Relaxed structures: YGe

Superlattices of YGe and LuGe were built with (100) interfaces. Each has n planes of Y and then n of Lu, and n was varied. Each stands free: its atoms and lattice relaxed, so the two kinds of layer share one in-plane lattice. The two pure crystals are given unstrained, in the same structure.

YGe (Cmcm), relaxed in N12 (VASP):
{"group": "Cmcm", "cell": {"a": 4.23, "b": 10.579, "c": 3.868}, "sites": [["Ge", "4c", 0, 0.4178, 0.75], ["Y", "4c", 0, 0.1398, 0.75]]}

YGe (Cmcm), relaxed in r2SCAN+SOC (our DFT code):
{"group": "Cmcm", "cell": {"a": 4.287, "b": 10.73, "c": 3.952}, "sites": [["Ge", "4c", 0, 0.4153, 0.75], ["Y", "4c", 0, 0.1385, 0.75]]}

YGe (Cmcm), relaxed in HSEsol+SOC (our DFT code):
{"group": "Cmcm", "cell": {"a": 4.258, "b": 10.621, "c": 3.894}, "sites": [["Ge", "4c", 0, 0.4164, 0.75], ["Y", "4c", 0, 0.1389, 0.75]]}

YGe (Cmcm), relaxed in optB88-vdW (CP2K):
{"group": "Cmcm", "cell": {"a": 4.284, "b": 10.821, "c": 4.011}, "sites": [["Ge", "4c", 0, 0.4112, 0.75], ["Y", "4c", 0, 0.1376, 0.75]]}

YLuGe2 (Pmma), 1 + 1 superlattice, relaxed in PBEsol (our DFT code):
{"group": "Pmma", "cell": {"a": 3.869, "b": 4.186, "c": 10.493}, "sites": [["Ge", "2e", 0.25, 0, 0.5861], ["Ge", "2f", 0.25, 0.5, 0.0856], ["Lu", "2e", 0.25, 0, 0.8629], ["Y", "2f", 0.25, 0.5, 0.3602]]}

YLuGe2 (Pmma), 1 + 1 superlattice, relaxed in N12 (VASP):
{"group": "Pmma", "cell": {"a": 3.835, "b": 4.184, "c": 10.484}, "sites": [["Ge", "2e", 0.25, 0, 0.5836], ["Ge", "2f", 0.25, 0.5, 0.0835], ["Lu", "2e", 0.25, 0, 0.861], ["Y", "2f", 0.25, 0.5, 0.3593]]}

YLuGe2 (Pmma), 1 + 1 superlattice, relaxed in r2SCAN+SOC (our DFT code):
{"group": "Pmma", "cell": {"a": 3.909, "b": 4.218, "c": 10.591}, "sites": [["Ge", "2e", 0.25, 0, 0.5868], ["Ge", "2f", 0.25, 0.5, 0.086], ["Lu", "2e", 0.25, 0, 0.8634], ["Y", "2f", 0.25, 0.5, 0.3603]]}

YLuGe2 (Pmma), 1 + 1 superlattice, relaxed in HSE06 (our DFT code):
{"group": "Pmma", "cell": {"a": 3.898, "b": 4.243, "c": 10.619}, "sites": [["Ge", "2e", 0.25, 0, 0.5853], ["Ge", "2f", 0.25, 0.5, 0.0854], ["Lu", "2e", 0.25, 0, 0.8622], ["Y", "2f", 0.25, 0.5, 0.3605]]}

YLuGe2 (Pmma), 1 + 1 superlattice, relaxed in HSEsol+SOC (our DFT code):
{"group": "Pmma", "cell": {"a": 3.857, "b": 4.205, "c": 10.508}, "sites": [["Ge", "2e", 0.25, 0, 0.5851], ["Ge", "2f", 0.25, 0.5, 0.085], ["Lu", "2e", 0.25, 0, 0.8623], ["Y", "2f", 0.25, 0.5, 0.3603]]}

YLuGe2 (Pbcm), 2 + 2 superlattice, relaxed in PBEsol (our DFT code):
{"group": "Pbcm", "cell": {"a": 8.342, "b": 10.491, "c": 3.88}, "sites": [["Ge", "4d", 0.1302, 0.1648, 0.75], ["Ge", "4d", 0.3799, 0.6632, 0.75], ["Lu", "4d", 0.376, 0.1115, 0.25], ["Y", "4d", 0.1259, 0.6114, 0.25]]}

YLuGe2 (Pbcm), 2 + 2 superlattice, relaxed in N12 (VASP):
{"group": "Pbcm", "cell": {"a": 8.343, "b": 10.482, "c": 3.845}, "sites": [["Ge", "4d", 0.1288, 0.167, 0.75], ["Ge", "4d", 0.3788, 0.666, 0.75], ["Lu", "4d", 0.3756, 0.1098, 0.25], ["Y", "4d", 0.1256, 0.6101, 0.25]]}

YLuGe2 (Pbcm), 2 + 2 superlattice, relaxed in r2SCAN+SOC (our DFT code):
{"group": "Pbcm", "cell": {"a": 8.419, "b": 10.591, "c": 3.914}, "sites": [["Ge", "4d", 0.1306, 0.1645, 0.75], ["Ge", "4d", 0.3804, 0.6624, 0.75], ["Lu", "4d", 0.3763, 0.112, 0.25], ["Y", "4d", 0.1262, 0.6115, 0.25]]}

YLuGe2 (Pbcm), 2 + 2 superlattice, relaxed in HSE06 (our DFT code):
{"group": "Pbcm", "cell": {"a": 8.467, "b": 10.613, "c": 3.909}, "sites": [["Ge", "4d", 0.129, 0.165, 0.75], ["Ge", "4d", 0.3789, 0.6638, 0.75], ["Lu", "4d", 0.3758, 0.1114, 0.25], ["Y", "4d", 0.1258, 0.6113, 0.25]]}

YLuGe2 (Pbcm), 2 + 2 superlattice, relaxed in HSEsol+SOC (our DFT code):
{"group": "Pbcm", "cell": {"a": 8.386, "b": 10.504, "c": 3.868}, "sites": [["Ge", "4d", 0.1295, 0.1654, 0.75], ["Ge", "4d", 0.3794, 0.6641, 0.75], ["Lu", "4d", 0.3758, 0.1113, 0.25], ["Y", "4d", 0.1258, 0.6112, 0.25]]}

LuGe (Cmcm), relaxed in r2SCAN (our DFT code):
{"group": "Cmcm", "cell": {"a": 4.141, "b": 10.448, "c": 3.876}, "sites": [["Ge", "4c", 0, 0.4117, 0.75], ["Lu", "4c", 0, 0.1379, 0.75]]}

LuGe (Cmcm), relaxed in PBEsol (our DFT code):
{"group": "Cmcm", "cell": {"a": 4.115, "b": 10.354, "c": 3.833}, "sites": [["Ge", "4c", 0, 0.4124, 0.75], ["Lu", "4c", 0, 0.1382, 0.75]]}

LuGe (Cmcm), relaxed in N12 (VASP):
{"group": "Cmcm", "cell": {"a": 4.132, "b": 10.378, "c": 3.803}, "sites": [["Ge", "4c", 0, 0.4152, 0.75], ["Lu", "4c", 0, 0.1403, 0.75]]}

LuGe (Cmcm), relaxed in r2SCAN+SOC (our DFT code):
{"group": "Cmcm", "cell": {"a": 4.141, "b": 10.437, "c": 3.865}, "sites": [["Ge", "4c", 0, 0.4118, 0.75], ["Lu", "4c", 0, 0.138, 0.75]]}

LuGe (Cmcm), relaxed in HSE06 (our DFT code):
{"group": "Cmcm", "cell": {"a": 4.184, "b": 10.507, "c": 3.87}, "sites": [["Ge", "4c", 0, 0.4131, 0.75], ["Lu", "4c", 0, 0.1386, 0.75]]}

LuGe (Cmcm), relaxed in HSEsol+SOC (our DFT code):
{"group": "Cmcm", "cell": {"a": 4.142, "b": 10.383, "c": 3.824}, "sites": [["Ge", "4c", 0, 0.4133, 0.75], ["Lu", "4c", 0, 0.1386, 0.75]]}
